Relaxed structures: LaCo2B2

In LaCo2B2, every B atom was replaced by C or P. Each began in the structure of LaCo2B2, and the atoms and the lattice relaxed within its symmetry.

LaCo2B2 (I4/mmm), relaxed in PBE (CP2K):
{"group": "I4/mmm", "cell": {"a": 3.596, "c": 10.312}, "sites": [["B", "4e", 0, 0, 0.3318], ["Co", "4d", 0, 0.5, 0.25], ["La", "2a", 0, 0, 0]]}

LaCo2C2 (I4/mmm), relaxed in r2SCAN (VASP):
{"group": "I4/mmm", "cell": {"a": 3.353, "c": 10.76}, "sites": [["C", "4e", 0, 0, 0.3409], ["Co", "4d", 0, 0.5, 0.25], ["La", "2a", 0, 0, 0]]}

LaCo2C2 (I4/mmm), relaxed in PBE (CP2K):
{"group": "I4/mmm", "cell": {"a": 3.387, "c": 10.749}, "sites": [["C", "4e", 0, 0, 0.3408], ["Co", "4d", 0, 0.5, 0.25], ["La", "2a", 0, 0, 0]]}

LaCo2P2 (I4/mmm), spin-polarized, relaxed in PBEsol (GPAW):
{"group": "I4/mmm", "cell": {"a": 3.731, "c": 11.117}, "sites": [["Co", "4d", 0, 0.5, 0.25], ["La", "2a", 0, 0, 0], ["P", "4e", 0, 0, 0.3545]]}

LaCo2P2 (I4/mmm), spin-polarized, relaxed in PBE (CP2K):
{"group": "I4/mmm", "cell": {"a": 3.821, "c": 11.034}, "sites": [["Co", "4d", 0, 0.5, 0.25], ["La", "2a", 0, 0, 0], ["P", "4e", 0, 0, 0.3529]]}

LaCo2P2 (I4/mmm), held on the lattice of LaCo2B2, relaxed in PBEsol (GPAW):
{"group": "I4/mmm", "cell": {"a": 3.565, "c": 10.129}, "sites": [["Co", "4d", 0, 0.5, 0.25], ["La", "2a", 0, 0, 0], ["P", "4e", 0, 0, 0.3674]]}

LaCo2P2 (I4/mmm), held on the lattice of LaCo2B2, relaxed in PBE (CP2K):
{"group": "I4/mmm", "cell": {"a": 3.596, "c": 10.312}, "sites": [["Co", "4d", 0, 0.5, 0.25], ["La", "2a", 0, 0, 0], ["P", "4e", 0, 0, 0.3648]]}
